Relaxed structures: Pt2ZnCoO4

In Pt2ZnCoO4, one O atom in 16 (next to 1 Co, 1 Pt and 2 Zn) was replaced by N or P. All runs used one cell of 32 atoms, in which the atoms and the lattice relaxed.

N substituting for O (next to 1 Co, 1 Pt and 2 Zn) in Pt2ZnCoO4 (P2/m), 1 in 16, relaxed in PBEsol:
32
Lattice="3.3372 0 5.9829 -5.0344 5.6415 0.0163 -5.0344 -5.6415 0.0163" pbc="T T T"
Pt -5.037 -2.821 0.016
Pt -5.039 -0.002 0.017
Pt -0.003 0 0
Pt -5.039 2.823 0.017
O -2.383 1.41 1.94
O -5.126 -2.798 1.993
O -7.442 -1.381 1.983
O -2.407 -1.44 1.966
O -5.123 0.002 2.003
O -0.092 -0.022 1.977
O -7.422 1.41 1.976
O -5.123 2.818 2.003
Zn -3.372 -2.836 3.022
Co -5.884 -1.401 3.017
Co -0.85 -1.42 3
Zn -3.352 0.009 2.98
Zn 1.662 0.015 3.006
Co -5.885 1.41 3.021
Co -0.79 1.41 3.035
Zn -3.352 2.812 2.98
O -1.6 -2.827 4.02
O 0.703 -1.405 4.035
O -6.635 0.006 4.037
O -1.609 -0.004 4.015
O -1.609 2.825 4.015
O -4.332 -1.415 4.051
O -4.332 1.41 4.054
N 0.642 1.41 4.09
Pt 0.816 1.41 5.944
Pt -4.218 -1.391 6.006
Pt 0.816 -1.43 5.99
Pt -4.222 1.41 6.005

P substituting for O (next to 1 Co, 1 Pt and 2 Zn) in Pt2ZnCoO4 (P2/m), 1 in 16, relaxed in PBEsol:
32
Lattice="3.406 0 6.0986 -5.0925 5.6434 -0.0091 -5.0925 -5.6434 -0.0091" pbc="T T T"
Pt -5.104 -0.008 0.013
Pt -5.104 2.829 0.013
Pt -2.484 1.411 0.191
O -7.474 -1.463 1.947
O -7.437 1.411 1.933
O -5.186 -2.812 1.973
O -2.381 -1.359 1.957
O -5.163 -0.016 2.021
O -0.093 -0.01 1.982
O -5.163 2.838 2.021
O -2.531 1.411 2.145
Zn -3.326 -2.76 2.799
Zn -8.419 -0.062 2.79
Co -5.932 -1.425 3.032
Co -0.84 -1.397 3.041
Co -5.932 1.411 3.042
Co -0.886 1.411 3.026
Zn -3.426 -0.032 3.126
Zn -3.426 2.853 3.126
O -1.605 -2.819 4.061
O -4.377 -1.518 4.09
O 0.715 -1.304 4.099
O -6.698 -0.002 4.052
O -1.628 -0.01 4.093
O -4.405 1.411 4.119
O -1.628 2.832 4.093
P 0.727 1.411 4.233
Pt -1.677 -2.813 6.066
Pt -4.22 -1.435 6.073
Pt 0.872 -1.386 6.082
Pt -6.77 -0.009 6.057
Pt -4.241 1.411 6.066
